Relaxed structures: InGa4P2Sb3

In InGa4P2Sb3, one Ga atom in 12 (next to 1 P and 3 Sb) was replaced by Si or Pb. All runs used one cell of 30 atoms, in which the atoms and the lattice relaxed.

Si substituting for Ga (next to 1 P and 3 Sb) in InGa4P2Sb3 (Cm), 1 in 12, relaxed in r2SCAN:
30
Lattice="4.2282 -0.0065 5.8206 -8.4553 -0.0058 5.8198 -2.1135 -10.6095 -2.899" pbc="T T T"
Sb -2.099 -10.556 -1.615
Ga -0.003 -2.414 0.113
In -4.227 -10.602 0.154
Sb -4.225 -8.179 1.506
Sb 0.026 -8.169 1.542
P -4.22 -4.382 1.458
P -0.016 -4.377 1.465
Ga -6.332 -4.502 2.722
Ga -2.123 -4.511 2.734
Ga -6.336 -8.217 3.074
Ga -2.124 -8.22 3.086
Si 2.118 -8.186 3.062
In 2.144 -0.005 3.071
P -2.13 -6.251 4.4
P 2.119 -6.283 4.353
P -6.33 -6.244 4.383
Sb -6.337 -2.45 4.405
Sb 2.096 -2.452 4.405
Sb -2.101 -2.436 4.388
Ga -8.414 -6.123 5.637
Ga -0.022 -6.143 5.637
Ga -4.245 -6.099 5.652
Ga -4.216 -2.411 5.935
Ga -0.01 -2.413 5.96
Sb -4.223 -0.013 7.105
Sb -0.013 -0.009 7.137
P -4.22 -4.362 7.293
Sb -4.255 -8.172 7.352
Ga -6.342 -4.506 8.524
In -2.138 -0.019 8.897

Si substituting for Ga (next to 1 P and 3 Sb) in InGa4P2Sb3 (Cm), 1 in 12, relaxed in PBEsol:
30
Lattice="4.2167 -0.0061 5.787 -8.4315 -0.0057 5.7856 -2.108 -10.5523 -2.8829" pbc="T T T"
Sb -2.09 -10.5 -1.604
Ga -0.005 -2.398 0.113
In 0.035 -10.554 0.18
In -4.216 -10.544 0.158
Sb -4.213 -8.125 1.495
Sb 0.021 -8.111 1.532
P -4.208 -4.364 1.452
P -0.019 -4.353 1.463
Ga -6.312 -4.491 2.692
Ga -2.119 -4.498 2.706
Si 2.113 -8.143 3.044
Ga -6.317 -8.172 3.059
Ga -2.12 -8.175 3.073
P 2.114 -6.246 4.336
P -6.312 -6.205 4.362
P -2.125 -6.212 4.381
Sb -6.318 -2.45 4.378
Sb -2.094 -2.433 4.359
Sb 2.087 -2.45 4.377
Ga -8.394 -6.076 5.589
Ga -4.232 -6.054 5.608
Ga -0.019 -6.102 5.589
Ga -4.202 -2.4 5.904
Ga -0.012 -2.4 5.93
Sb -4.207 -0.014 7.063
Sb -0.016 -0.01 7.098
Sb -4.239 -8.116 7.307
P -4.207 -4.341 7.259
Ga -6.325 -4.496 8.461
In -2.134 -0.018 8.86

Pb substituting for Ga (next to 1 P and 3 Sb) in InGa4P2Sb3 (Cm), 1 in 12, relaxed in r2SCAN:
30
Lattice="4.207 -0.0039 5.8842 -8.419 -0.0025 5.8877 -2.1023 -10.8249 -2.9359" pbc="T T T"
Ga 0.001 -2.635 0.135
Sb -0.138 -8.372 1.37
Sb 0.014 -0.363 1.421
Sb -4.196 -8.332 1.479
P 0.022 -4.534 1.514
P -4.221 -4.4 1.503
Ga -2.102 -4.565 2.806
Ga -6.323 -4.548 2.797
Ga -6.303 -8.36 3.038
Ga -2.124 -8.36 3.08
In -2.124 -0.01 3.118
In 2.173 -0.039 3.104
Pb 2.073 -8.465 3.238
Sb -6.316 -10.81 4.191
Sb -2.079 -10.811 4.227
P -6.318 -6.369 4.39
P -2.094 -6.357 4.411
Sb -6.333 -2.464 4.442
P 2.103 -6.089 4.53
Sb -2.114 -2.467 4.464
Sb 2.124 -2.458 4.464
Ga -8.398 -6.227 5.734
Ga -4.213 -6.222 5.708
Ga -0.009 -6.172 5.774
Ga -4.225 -2.454 6.01
Ga 0.006 -2.43 6.015
Sb -4.13 -8.362 7.274
P -4.216 -4.44 7.35
Ga -6.304 -4.499 8.668
In -2.112 -0.027 8.917

Pb substituting for Ga (next to 1 P and 3 Sb) in InGa4P2Sb3 (Cm), 1 in 12, relaxed in PBEsol:
30
Lattice="4.185 -0.0059 5.8555 -8.3761 -0.0048 5.8598 -2.0915 -10.7768 -2.9177" pbc="T T T"
Ga -0.003 -2.627 0.141
Sb -0.139 -8.329 1.369
Sb 0.021 -0.356 1.421
Sb -4.173 -8.287 1.474
P 0.018 -4.523 1.512
P -4.199 -4.384 1.503
Ga -2.093 -4.555 2.784
Ga -6.293 -4.535 2.777
Ga -6.275 -8.323 3.03
Ga -2.114 -8.325 3.083
In -2.113 -0.005 3.118
In 2.178 -0.041 3.108
Pb 2.062 -8.426 3.235
Sb -6.284 -10.764 4.162
Sb -2.065 -10.767 4.208
P -6.286 -6.34 4.371
P -2.084 -6.327 4.398
Sb -6.305 -2.457 4.417
Sb -2.102 -2.463 4.438
Sb 2.107 -2.465 4.438
P 2.092 -6.059 4.512
Ga -8.35 -6.198 5.697
Ga -4.194 -6.188 5.671
Ga -0.013 -6.141 5.74
Ga -4.206 -2.447 5.983
Ga 0.003 -2.426 5.994
Sb -4.115 -8.321 7.238
P -4.193 -4.426 7.315
Ga -6.27 -4.497 8.609
In -2.104 -0.028 8.88
